Orthorhombic TaTi2VSi4 from first principles

This crystal was modelled from ZrTi2VSi4 (Pmm2; itself made from TiSi by substitution) by replacing Zr by Ta.

The geometry is from PBE (VASP, 500 eV cutoff) under symmetry constraints. Single-point runs followed with r2SCAN (Quantum ESPRESSO). Values from the machine-learned potential PET-OMat-S follow a separate relaxation.

Computing times, on virtual CPUs of a shared server
Method | k-points | One run
PBE (VASP) | 11×5×9 | not given
r2SCAN (Quantum ESPRESSO) | 11×5×9 | 8.6 min on 8 CPUs
PET-OMat-S | n/a | under 1 s on 1 CPU
One run is the wall time to compute the 8-atom cell from scratch, at fixed geometry with those k-points, plus any analysis of its bands, orbitals and charges, which differs between methods.

The density of states is a broadened average over interpolated bands, and can be 20% or more from the value at the Fermi level itself.

Property | Method and value
Formation energy (eV/atom) | PBE gives −0.400, PET-OMat-S gives −0.398
Volume per atom (Å³) | PBE gives 14.59, PET-OMat-S gives 14.58
Bulk modulus (GPa) | PET-OMat-S gives 151
Density of states at E_F (states/eV per atom) | PBE gives 0.55, r2SCAN gives 0.48

It has no band gap in PBE, and the states at the Fermi level are mainly Ti d and V d.

At 0 K, PET-OMat-S finds it unstable, with imaginary vibration at the zone centre (down to 55i cm⁻¹).

data_TaTi2VSi4
_symmetry_space_group_name_H-M 'Pmmm'
_symmetry_Int_Tables_number 47
_cell_length_a 3.527
_cell_length_b 4.428
_cell_length_c 7.475
_cell_angle_alpha 90
_cell_angle_beta 90
_cell_angle_gamma 90
loop_
_atom_site_label
_atom_site_fract_x
_atom_site_fract_y
_atom_site_fract_z
Si1 0 0 0.2435
Si2 0.5 0.5 0.2418
Ti1 0.5 0 0.5
Ti2 0 0.5 0
V1 0.5 0 0
Ta1 0 0.5 0.5